Relaxed structures: Ge7Si5

One point defect at a time was put into Ge7Si5: Ge vacancy (site 2 of 7); Ge vacancy (site 7 of 7); H interstitial. The perfect cell has 24 atoms. Its lattice was held, and the atoms relaxed.

Ge7Si5 (P1), relaxed in PBE (GPAW):
24
Lattice="-2.2982 -3.9874 6.5062 2.2982 -3.9874 -6.5062 10.3503 -1.9937 0.003" pbc="T T T"
Ge 4.601 -3.987 -3.252
Ge 11.46 -3.987 -3.263
Ge 8.088 -5.981 -3.237
Ge 3.434 -5.981 -2.413
Si 10.35 -5.981 -2.404
Ge 6.917 -3.987 -2.4
Ge 3.434 -1.993 -2.413
Si 6.939 -7.975 0.016
Si 3.451 -5.981 0.002
Si 10.309 -5.981 -0.013
Si 6.939 -3.988 0.016
Si 3.451 -1.994 0.002
Si 10.309 -1.994 -0.013
Ge 2.284 -7.975 0.776
Si 9.198 -7.975 0.782
Ge 5.768 -5.981 0.789
Ge 2.284 -3.988 0.776
Si 9.198 -3.988 0.782
Ge 5.768 -1.994 0.789
Ge 9.162 -3.987 3.243
Ge 5.79 -5.981 3.269
Ge 2.303 -3.987 3.254
Si 8.052 -5.981 4.102
Ge 4.619 -3.987 4.107

A neutral Ge vacancy (site 2 of 7) in Ge7Si5 (P1), 24-atom cell, relaxed in PBE (GPAW):
23
Lattice="-2.2982 -3.9874 6.5062 2.2982 -3.9874 -6.5062 10.3503 -1.9937 0.003" pbc="T T T"
Ge 4.556 -4.003 -5.693
Ge 11.443 -7.957 -3.232
Ge 8.102 -5.99 -3.198
Ge 4.58 -3.976 -3.21
Ge 11.445 -3.997 -3.243
Ge 3.435 -6.016 -2.438
Ge 6.92 -3.986 -2.393
Si 10.38 -5.975 -2.299
Si 6.951 -7.966 -0.031
Si 3.477 -6.066 -0.023
Si 6.946 -3.99 0.023
Si 3.46 -1.982 0.016
Si 10.292 -1.997 0.003
Si 0.048 -3.982 0.095
Si 9.225 -7.957 0.794
Ge 5.774 -5.989 0.79
Si 9.214 -4 0.815
Ge 5.784 -1.978 0.805
Ge 2.242 -3.981 2.915
Ge 5.779 -5.969 3.275
Ge 4.525 -3.982 4.034
Si 8.047 -5.978 4.117
Ge 1.142 -5.924 4.09

A neutral Ge vacancy (site 7 of 7) in Ge7Si5 (P1), 24-atom cell, relaxed in PBE (GPAW):
23
Lattice="-2.2982 -3.9874 6.5062 2.2982 -3.9874 -6.5062 10.3503 -1.9937 0.003" pbc="T T T"
Ge 8.066 -5.928 -3.245
Ge 4.416 -3.79 -3.221
Ge 1.411 -2.037 -3.191
Ge 3.434 -5.97 -2.446
Si 10.399 -5.944 -2.416
Ge 6.811 -3.939 -2.418
Si 6.962 -7.974 0.036
Si 3.447 -5.991 -0.027
Si 10.292 -5.997 -0.03
Si 6.929 -3.988 0.003
Si 3.411 -1.994 0.036
Ge 2.254 -7.959 0.771
Si 9.238 -7.991 0.825
Ge 5.765 -5.985 0.786
Ge 2.264 -4.011 0.762
Si 9.196 -3.994 0.776
Ge 5.748 -1.99 0.765
Ge 9.137 -4.004 3.244
Ge 5.832 -6.009 3.268
Ge 2.244 -4.096 3.279
Si 8.137 -6.058 4.086
Ge 4.63 -3.998 4.106
Si 8 -5.989 6.465

A neutral H interstitial in Ge7Si5 (P1), 24-atom cell, relaxed in PBE (GPAW):
25
Lattice="-2.2982 -3.9874 6.5062 2.2982 -3.9874 -6.5062 10.3503 -1.9937 0.003" pbc="T T T"
Si 2.327 -4.002 -6.486
Ge 4.599 -4.043 -5.69
Ge 11.488 -3.986 -3.253
Ge 8.151 -5.986 -3.226
Ge 4.64 -3.974 -3.226
Ge 3.44 -5.978 -2.474
Si 10.404 -5.981 -2.381
Ge 6.956 -4.01 -2.403
Ge 3.457 -1.993 -2.398
Si 3.123 -5.979 -0.113
Si 7.055 -8.048 0.005
Si 10.301 -5.966 -0.005
Si 7.029 -3.919 -0.005
Si 3.493 -1.999 0.006
H 4.626 -5.961 0.43
Si 9.284 -7.992 0.798
Si 9.236 -3.968 0.778
Ge 2.249 -3.933 0.794
Ge 5.796 -1.996 0.805
Ge 6.313 -5.983 0.974
Ge 9.169 -3.987 3.225
Ge 2.333 -3.998 3.27
Ge 5.864 -5.984 3.382
Ge 4.655 -3.973 4.107
Si 8.131 -5.978 4.159
